InGaBAs3 (P3m1)

InGaBAs3 was modelled from InGaBP3 (P3m1; itself made from InP by substitution) by replacing P by As.

The geometry is from PBEsol (VASP, 520 eV cutoff) under symmetry constraints. Values from the machine-learned potential PET-OMAD-S follow a separate relaxation.

Computing times, on virtual CPUs of a shared server
Method | k-points | One run
PBEsol (VASP) | 11×11×4 | not given
SCAN (GPAW) | 11×11×4 | 4.1 min on 2 CPUs
HSE06 (VASP) | 6×6×2 | not given
PET-OMAD-S | n/a | under 1 s on 1 CPU
One run is the wall time to compute the 6-atom cell from scratch, at fixed geometry with those k-points, plus any analysis of its bands, orbitals and charges, which differs between methods.

The density of states is a broadened average over interpolated bands, and can be 20% or more from the value at the Fermi level itself.

Property | Method and value
Formation energy (eV/atom) | PBEsol gives 0.086, PET-OMAD-S gives 0.080
Volume per atom (Å³) | PBEsol gives 21.33, PET-OMAD-S gives 21.31
Bulk modulus (GPa) | PET-OMAD-S gives 71
Density of states at E_F (states/eV per atom) | PBEsol gives 0.05

It has no band gap in PBEsol. Local-orbital RPBE in the program SIESTA disagrees on the volume per atom, giving 23.53 Å³.

At 0 K, PET-OMAD-S finds no imaginary vibration in a supercell of 24 atoms. In PBEsol it is unstable against its elements.

The crystal is trigonal (P3m1). Its primitive cell in extended XYZ format, in Å:
6
Lattice="3.8919 0 0 -1.946 3.3705 0 0 0 9.7583" pbc="T T T"
B 0 2.247 3.268
As 0 0 7.212
As 1.946 1.123 3.88
As 0 2.247 1.217
Ga 1.946 1.123 6.327
In 0 0 0.052